Computed properties of BeHg3Te3S (Pm)

BeHg3Te3S was derived from BeHg3Te4 (Amm2; itself made from HgTe by substitution) by replacing 25% of the Te by S in an ordered pattern.

VASP relaxed the cell in r2SCAN, with PBE PAW potentials (Be, S, Te, Hg), a 450 eV cutoff, Gaussian smearing of 0.02 eV. That geometry also served for the hybrid HSE06 (VASP). A copy was also relaxed with PBEsol (VASP).

Computing times, on virtual CPUs of a shared Intel Xeon server
Method | k-points | One run
r2SCAN (VASP) | 6×4×4 | not given
r2SCAN (GPAW) | 6×4×4 | 3.1 min on 8 CPUs
PBEsol (VASP) | 6×4×4 | not given
mBEEF (VASP) | 6×4×4 | not given
r2SCAN50 (VASP) | 3×2×2 | not given
HSE06 (VASP) | 3×2×2 | not given
One run is the wall time to compute the 8-atom cell from scratch, at fixed geometry with those k-points, plus any analysis of its bands, orbitals and charges, which differs between methods.

Spin-orbit coupling is left out of the properties listed below, though the crystal holds Hg and Te. The formation energy's elemental references include the S8 molecule.

Property | Method and value
Band gap (eV) | r2SCAN gives 0.09, HSE06 gives 0.36, PBEsol gives 0.00
Formation energy (eV/atom) | r2SCAN gives −0.215, PBEsol gives −0.155
Volume per atom (Å³) | r2SCAN gives 29.68, PBEsol gives 28.89

The r2SCAN gap is so narrow that the bands may be crossed or inverted. r2SCAN50 typically makes a semiconductor's gap 2.2 eV too wide. The hybrid r2SCAN50 in the program VASP disagrees on the band gap, giving 2.33 eV.

At 0 K, PBEsol finds a vibration that is very soft or unstable. Its r2SCAN energy of mixing from BeHg3Te4 and BeHg3S4 in the Amm2 structure is +27 meV/atom.

The crystal is monoclinic (Pm). Its primitive cell in extended XYZ format, in Å:
8
Lattice="4.4158 0 0 0 4.4663 6.1738 0 -4.3174 6.0711" pbc="T T T"
Be 2.208 4.204 6.325
S 2.208 2.541 7.621
Te 0 -0.008 10.975
Te 0 0.087 4.589
Te 2.208 -2.317 7.333
Hg 0 -1.997 8.986
Hg 2.208 0.397 6.22
Hg 0 2.23 9.226

Be has 1 S at 2.11 and 3 Te at 2.52 to 2.63 Å.